Computed properties of CdHgZn3Se5 (Imm2)

The starting structure is that of CdZn4Se5 (I-4m2), with 1/4 of the Zn replaced by Hg in one ordered arrangement.

The geometry is from PBE (420 eV cutoff) under symmetry constraints. Single-point runs followed with the hybrid r2SCAN0 and r2SCAN. Values from the machine-learned potential PET-MAD-S 1.6 follow a separate relaxation.

Computing times, on virtual CPUs of a shared Intel Xeon (Granite Rapids) server
Method | k-points | One run
PBE | 7×7×7 | 4.2 min on 2 CPUs
r2SCAN | 7×7×7 | 5.5 min on 1 CPU
r2SCAN0 | 4×4×4 | 4.7 min on 6 CPUs
PET-MAD-S 1.6 | n/a | under 1 s on 1 CPU
One run is the wall time to compute the 10-atom cell from scratch, at fixed geometry with those k-points, plus any analysis of its bands, orbitals and charges, which differs between methods.

Spin-orbit coupling is left out of the properties listed below, though the crystal holds Hg.

The crystal is orthorhombic (Imm2). Its primitive cell in POSCAR format:
CdHgZn3Se5
1.0
-2.0862 2.0861 14.9607
2.0862 -2.0861 14.9607
2.0862 2.0861 -14.9607
Zn Se Cd Hg
3 5 1 1
Direct
0.9007 0.9007 0
0.6959 0.6959 0
0.1032 0.1032 0
0.7416 0.2416 0.5
0.1495 0.6495 0.5
0.5573 0.0573 0.5
0.9467 0.4467 0.5
0.3549 0.8549 0.5
0.502 0.502 0
0.2983 0.2983 0

Zn has 4 Se at 2.50 to 2.51 Å; Cd has 4 Se at 2.66 Å; Hg has 4 Se at 2.69 Å.

At 0 K, PET-MAD-S 1.6 finds no imaginary vibration at the zone centre.

Property | Method and value
Band gap (eV) | PBE gives 0.38, r2SCAN0 gives 2.23, r2SCAN gives 0.84
Formation energy (eV/atom) | PBE gives −0.580, PET-MAD-S 1.6 gives −0.714
Volume per atom (Å³) | PBE gives 26.04, PET-MAD-S 1.6 gives 25.19
Bulk modulus (GPa) | PET-MAD-S 1.6 gives 55
Harmonic-mean electron mass (m_e) | PBE gives 0.045, r2SCAN gives 0.082
Harmonic-mean hole mass (m_e) | PBE gives 0.12, r2SCAN gives 0.21

In PBE the gap is direct; the valence edge is mainly Se p; the conduction edge is mainly Zn s and Se s.